Relaxed structures: Ru2Ge3

Biaxial strain was applied to Ru2Ge3 in the (001) plane. Positive strain is tensile. The atoms and the rest of the lattice relaxed, so that the only stress is the imposed one.

Ru2Ge3 (P-4c2), -1.5% biaxial strain in the (001) plane, relaxed in r2SCAN:
{"group": "P-4c2", "cell": {"a": 5.651, "c": 9.399}, "sites": [["Ge", "4e", 0.3271, 0.3271, 0.25], ["Ge", "8j", 0.1498, 0.2816, 0.9147], ["Ru", "2a", 0, 0, 0.25], ["Ru", "2d", 0.5, 0.5, 0], ["Ru", "4i", 0, 0.5, 0.1217]]}

Ru2Ge3 (P-4c2), -1.5% biaxial strain in the (001) plane, relaxed in PBEsol:
{"group": "P-4c2", "cell": {"a": 5.626, "c": 9.354}, "sites": [["Ge", "4e", 0.3279, 0.3279, 0.25], ["Ge", "8j", 0.1483, 0.2819, 0.9151], ["Ru", "2a", 0, 0, 0.25], ["Ru", "2d", 0.5, 0.5, 0], ["Ru", "4i", 0, 0.5, 0.1231]]}

Ru2Ge3 (P-4c2), -1.5% biaxial strain in the (001) plane, relaxed in HSE06:
{"group": "P-4c2", "cell": {"a": 5.62, "c": 9.353}, "sites": [["Ge", "4e", 0.327, 0.327, 0.25], ["Ge", "8j", 0.1491, 0.2809, 0.9152], ["Ru", "2a", 0, 0, 0.25], ["Ru", "2d", 0.5, 0.5, 0], ["Ru", "4i", 0, 0.5, 0.1216]]}

Ru2Ge3 (P-4c2), +1.5% biaxial strain in the (001) plane, relaxed in PBEsol:
{"group": "P-4c2", "cell": {"a": 5.798, "c": 9.105}, "sites": [["Ge", "4e", 0.3267, 0.3267, 0.25], ["Ge", "8j", 0.152, 0.2835, 0.9142], ["Ru", "2a", 0, 0, 0.25], ["Ru", "2d", 0.5, 0.5, 0], ["Ru", "4i", 0, 0.5, 0.1265]]}

Ru2Ge3 (P-4c2), +1.5% biaxial strain in the (001) plane, relaxed in HSE06:
{"group": "P-4c2", "cell": {"a": 5.792, "c": 9.118}, "sites": [["Ge", "4e", 0.3259, 0.3259, 0.25], ["Ge", "8j", 0.1526, 0.2823, 0.9144], ["Ru", "2a", 0, 0, 0.25], ["Ru", "2d", 0.5, 0.5, 0], ["Ru", "4i", 0, 0.5, 0.1246]]}

Ru2Ge3 (P-4c2), +3% biaxial strain in the (001) plane, relaxed in r2SCAN:
{"group": "P-4c2", "cell": {"a": 5.909, "c": 9.044}, "sites": [["Ge", "4e", 0.3256, 0.3256, 0.25], ["Ge", "8j", 0.1544, 0.2843, 0.9133], ["Ru", "2a", 0, 0, 0.25], ["Ru", "2d", 0.5, 0.5, 0], ["Ru", "4i", 0, 0.5, 0.1269]]}

Ru2Ge3 (P-4c2), +3% biaxial strain in the (001) plane, relaxed in PBEsol:
{"group": "P-4c2", "cell": {"a": 5.883, "c": 8.992}, "sites": [["Ge", "4e", 0.3262, 0.3262, 0.25], ["Ge", "8j", 0.1534, 0.2844, 0.9137], ["Ru", "2a", 0, 0, 0.25], ["Ru", "2d", 0.5, 0.5, 0], ["Ru", "4i", 0, 0.5, 0.1282]]}

Ru2Ge3 (P-4c2), +3% biaxial strain in the (001) plane, relaxed in HSE06:
{"group": "P-4c2", "cell": {"a": 5.877, "c": 9.009}, "sites": [["Ge", "4e", 0.3254, 0.3254, 0.25], ["Ge", "8j", 0.1538, 0.2832, 0.914], ["Ru", "2a", 0, 0, 0.25], ["Ru", "2d", 0.5, 0.5, 0], ["Ru", "4i", 0, 0.5, 0.1262]]}

Ru2Ge3 (P-4c2), +3% biaxial strain in the (001) plane, other dimensions held, relaxed in r2SCAN:
{"group": "P-4c2", "cell": {"a": 5.909, "c": 9.274}, "sites": [["Ge", "4e", 0.3242, 0.3242, 0.25], ["Ge", "8j", 0.156, 0.2809, 0.9145], ["Ru", "2a", 0, 0, 0.25], ["Ru", "2d", 0.5, 0.5, 0], ["Ru", "4i", 0, 0.5, 0.1231]]}

Ru2Ge3 (P-4c2), +3% biaxial strain in the (001) plane, other dimensions held, relaxed in PBEsol:
{"group": "P-4c2", "cell": {"a": 5.883, "c": 9.226}, "sites": [["Ge", "4e", 0.3249, 0.3249, 0.25], ["Ge", "8j", 0.1547, 0.2816, 0.9147], ["Ru", "2a", 0, 0, 0.25], ["Ru", "2d", 0.5, 0.5, 0], ["Ru", "4i", 0, 0.5, 0.1247]]}

Ru2Ge3 (P-4c2), +3% biaxial strain in the (001) plane, other dimensions held, relaxed in HSE06:
{"group": "P-4c2", "cell": {"a": 5.877, "c": 9.231}, "sites": [["Ge", "4e", 0.3242, 0.3242, 0.25], ["Ge", "8j", 0.1552, 0.2803, 0.915], ["Ru", "2a", 0, 0, 0.25], ["Ru", "2d", 0.5, 0.5, 0], ["Ru", "4i", 0, 0.5, 0.1228]]}
